Relaxed structures: ZrTaCSi

In ZrTaCSi, every Zr atom was replaced by Al or Ti. Each began in the structure of ZrTaCSi, and the atoms and the lattice relaxed within its symmetry.

ZrTaCSi (R3m), unstable to distortion according to a learned potential, relaxed in revTPSS (VASP):
{"group": "R3m", "cell": {"a": 3.194, "c": 20.135}, "sites": [["C", "3a", 0, 0, 0.7544], ["Si", "3a", 0, 0, 0.2454], ["Ta", "3a", 0, 0, 0.479], ["Zr", "3a", 0, 0, 0.0213]]}

AlTaCSi (R3m), relaxed in revTPSS (VASP):
{"group": "R3m", "cell": {"a": 3.025, "c": 19.73}, "sites": [["Al", "3a", 0, 0, 0.0254], ["C", "3a", 0, 0, 0.7441], ["Si", "3a", 0, 0, 0.2505], ["Ta", "3a", 0, 0, 0.48]]}

TiTaCSi (R3m), unstable to distortion according to a learned potential, relaxed in revTPSS (VASP):
{"group": "R3m", "cell": {"a": 3.05, "c": 19.867}, "sites": [["C", "3a", 0, 0, 0.2524], ["Si", "3a", 0, 0, 0.7488], ["Ta", "3a", 0, 0, 0.5221], ["Ti", "3a", 0, 0, 0.9768]]}

TiTaCSi (R3m), held on the lattice of ZrTaCSi, relaxed in PBE (VASP):
{"group": "R3m", "cell": {"a": 3.226, "c": 20.131}, "sites": [["C", "3a", 0, 0, 0.2512], ["Si", "3a", 0, 0, 0.7508], ["Ta", "3a", 0, 0, 0.5241], ["Ti", "3a", 0, 0, 0.9739]]}

TiTaCSi (R3m), held on the lattice of ZrTaCSi, relaxed in revTPSS (VASP):
{"group": "R3m", "cell": {"a": 3.194, "c": 20.135}, "sites": [["C", "3a", 0, 0, 0.7488], ["Si", "3a", 0, 0, 0.2494], ["Ta", "3a", 0, 0, 0.4763], ["Ti", "3a", 0, 0, 0.0255]]}
